Relaxed structures: In3Sn5

One point defect at a time was put into In3Sn5: In vacancy (next to 4 In and 8 Sn); Sn-on-In antisite (next to 2 In and 10 Sn); Sn interstitial. The perfect cell has 32 atoms. Its lattice was held, and the atoms relaxed.

In3Sn5 (Pmmm), relaxed in PBEsol:
{"group": "Pmmm", "cell": {"a": 4.515, "b": 4.526, "c": 10.239}, "sites": [["In", "1a", 0, 0, 0], ["In", "2r", 0, 0.5, 0.2485], ["Sn", "1c", 0, 0, 0.5], ["Sn", "1f", 0.5, 0.5, 0], ["Sn", "1h", 0.5, 0.5, 0.5], ["Sn", "2s", 0.5, 0, 0.2514]]}

A neutral In vacancy (next to 4 In and 8 Sn) in In3Sn5 (Pmmm), 32-atom cell, relaxed in PBEsol:
{"group": "Fmmm", "cell": {"a": 9.029, "b": 18.104, "c": 20.478}, "sites": [["In", "4b", 0, 0, 0.5], ["In", "8h", 0, 0.2402, 0.5], ["In", "16m", 0, 0.1227, 0.3752], ["In", "16m", 0, 0.1245, 0.1204], ["Sn", "8c", 0, 0.25, 0.25], ["Sn", "8i", 0, 0, 0.2472], ["Sn", "16j", 0.25, 0.25, 0.1235], ["Sn", "16k", 0.25, 0.1252, 0.25], ["Sn", "16n", 0.2457, 0, 0.1231], ["Sn", "16o", 0.2346, 0.1208, 0]]}

A neutral Sn-on-In antisite (next to 2 In and 10 Sn) in In3Sn5 (Pmmm), 32-atom cell, relaxed in PBEsol:
{"group": "Fmm2", "cell": {"a": 9.029, "b": 18.104, "c": 20.478}, "sites": [["In", "4a", 0, 0, 0.2512], ["In", "4a", 0, 0, 0.499], ["In", "4a", 0, 0, 0.7502], ["In", "8c", 0, 0.1247, 0.8746], ["In", "8c", 0, 0.1249, 0.3749], ["In", "8c", 0, 0.2491, 0.9992], ["In", "8c", 0, 0.25, 0.7508], ["Sn", "4a", 0, 0, 0.0008], ["Sn", "8b", 0.25, 0.25, 0.125], ["Sn", "8b", 0.25, 0.25, 0.3747], ["Sn", "8c", 0, 0.1243, 0.1252], ["Sn", "8c", 0, 0.1256, 0.6249], ["Sn", "8d", 0.2487, 0, 0.6252], ["Sn", "8d", 0.2488, 0, 0.8756], ["Sn", "16e", 0.2483, 0.1256, 0.5003], ["Sn", "16e", 0.2498, 0.125, 0.2494]]}

A neutral Sn interstitial in In3Sn5 (Pmmm), 32-atom cell, relaxed in PBEsol:
33
Lattice="9.0292 0 0 4.5146 -9.052 0 -4.5146 0 -10.2392" pbc="T T T"
In 8.97 -9.016 -10.17
In -0.059 -4.699 -10.172
In 4.467 -4.573 -10.186
Sn -2.3 -2.326 -10.23
Sn 2.216 -2.339 -10.232
In -0.047 -0.096 -10.19
Sn 2.311 -6.86 -9.952
Sn 6.62 -6.861 -9.889
In 8.966 -6.859 -7.744
Sn 2.213 -4.532 -7.723
Sn 6.649 -4.518 -7.677
In -0.073 -2.367 -7.709
In 4.441 -2.3 -7.709
Sn -2.301 -0.134 -7.723
Sn 2.132 -0.147 -7.676
In 4.445 -6.857 -7.545
Sn 2.173 -6.863 -5.344
Sn 6.801 -6.861 -5.312
Sn 8.999 -4.64 -5.277
Sn 4.483 -0.033 -5.279
Sn 2.234 -2.341 -5.181
Sn 6.749 -2.33 -5.179
Sn -0.039 -0.045 -5.151
Sn 4.475 -4.624 -5.145
Sn 7.255 -4.164 -2.652
Sn 2.738 -0.497 -2.655
Sn 1.584 -4.137 -2.636
Sn 6.104 -0.505 -2.642
In 5.774 -6.857 -2.509
Sn 2.961 -6.841 -2.488
In 4.422 -3.09 -2.48
In -0.099 -1.562 -2.479
In 8.887 -6.854 -2.419
